Computed properties of WNb3Si4 (Pm)

WNb3Si4 was modelled from WTi3Si4 (Pm; itself made from TiSi by substitution) by replacing Ti by Nb.

Method
GPAW relaxed the cell in PBE, with GPAW's PBE PAW data sets, plane waves to 550 eV, Gaussian smearing of 0.1 eV. That geometry also served for r2SCAN (VASP). A copy was also relaxed with the machine-learned potential PET-MAD-S 1.6.

Computing times, on virtual CPUs of a shared server
Method | k-points | One run
PBE (GPAW) | 8×11×6 | 2.7 min on 8 CPUs
r2SCAN (VASP) | 8×11×6 | not given
PET-MAD-S 1.6 | n/a | under 1 s on 1 CPU
One run is the wall time to compute the 8-atom cell from scratch, at fixed geometry with those k-points, plus any analysis of its bands, orbitals and charges, which differs between methods.

The density of states is a broadened average over interpolated bands, and can be 20% or more from the value at the Fermi level itself.

Structure
The crystal is monoclinic (Pm). Its primitive cell in POSCAR format:
WNb3Si4
1.0
4.9291 0 -0.0343
0 3.9831 0
-0.0455 0 6.229
Si Nb W
4 3 1
Direct
0.8473 0.5 0.5317
0.1451 0 0.4527
0.3627 0 0.9592
0.6415 0.5 0.0586
0.3624 0.5 0.6776
0.8647 0 0.8224
0.137 0.5 0.1773
0.6393 0 0.3204

Stability
At 0 K, PET-MAD-S 1.6 finds it unstable, with imaginary vibration in a supercell of 64 atoms (down to 66i cm⁻¹).

Properties
Formation energy (eV/atom): PBE gives −0.405, PET-MAD-S 1.6 gives −0.472
Volume per atom (Å³): PBE gives 15.29, PET-MAD-S 1.6 gives 14.93
Bulk modulus (GPa): PET-MAD-S 1.6 gives 199
Density of states at E_F (states/eV per atom): PBE gives 0.61, r2SCAN gives 0.54

It has no band gap in PBE, and the states at the Fermi level are mainly Nb d and W d.